Relaxed structures: V2TaMoC4

In V2TaMoC4, every Mo atom was replaced by Ti, Cr, Nb or W. Each began in the structure of V2TaMoC4, and the atoms and the lattice relaxed within its symmetry.

V2TaCrC4 (C2/m), held on the lattice of V2TaMoC4, spin-polarized, relaxed in PBEsol (VASP):
{"group": "C2/m", "cell": {"a": 9.948, "b": 3.013, "c": 5.258, "beta": 99.91}, "sites": [["C", "4i", 0.1267, 0, 0.8846], ["C", "4i", 0.1299, 0.5, 0.3665], ["Cr", "2b", 0, 0.5, 0], ["Ta", "2c", 0, 0, 0.5], ["V", "4i", 0.2436, 0, 0.236]]}
